Relaxed structures: Sr2Cu3O5

In Sr2Cu3O5, a fraction x of the Sr atoms was replaced by Ba. Every composition used one cell of 10 atoms with 2 of these sites, and the atoms and the lattice relaxed.

Sr2Cu3O5 (Cmmm), relaxed in PBEsol (Quantum ESPRESSO):
{"group": "Cmmm", "cell": {"a": 3.903, "b": 19.251, "c": 3.441}, "sites": [["Cu", "2c", 0, 0.5, 0.5], ["Cu", "4j", 0, 0.3009, 0.5], ["O", "2d", 0, 0, 0.5], ["O", "4j", 0, 0.2029, 0.5], ["O", "4j", 0, 0.3987, 0.5], ["Sr", "4i", 0, 0.1009, 0]]}

Ba2Cu3O5 (Cmmm), relaxed in PBEsol (Quantum ESPRESSO):
{"group": "Cmmm", "cell": {"a": 3.969, "b": 19.375, "c": 3.832}, "sites": [["Ba", "4i", 0, 0.1027, 0], ["Cu", "2c", 0, 0.5, 0.5], ["Cu", "4j", 0, 0.3018, 0.5], ["O", "2d", 0, 0, 0.5], ["O", "4j", 0, 0.2054, 0.5], ["O", "4j", 0, 0.3991, 0.5]]}
